Relaxed structures: TaFe2

In TaFe2, every Ta atom was replaced by Sc, Ti, Nb or W. Each began in the structure of TaFe2, and the atoms and the lattice relaxed within its symmetry.

ScFe2 (P63/mmc), spin-polarized, relaxed in PBE:
{"group": "P6_3/mmc", "cell": {"a": 4.907, "c": 8.057}, "sites": [["Fe", "2a", 0, 0, 0], ["Fe", "6h", 0.1678, 0.3356, 0.25], ["Sc", "4f", "1/3", "2/3", 0.5626]]}

WFe2 (P63/mmc), spin-polarized, relaxed in PBE (doubtful):
{"group": "P6_3/mmc", "cell": {"a": 4.668, "c": 7.781}, "sites": [["Fe", "2a", 0, 0, 0], ["Fe", "6h", 0.1705, 0.341, 0.25], ["W", "4f", "1/3", "2/3", 0.5694]]}

ScFe2 (P63/mmc), held on the lattice of TaFe2, spin-polarized, relaxed in PBE:
{"group": "P6_3/mmc", "cell": {"a": 4.785, "c": 7.849}, "sites": [["Fe", "2a", 0, 0, 0], ["Fe", "6h", 0.1687, 0.3375, 0.25], ["Sc", "4f", "1/3", "2/3", 0.5629]]}
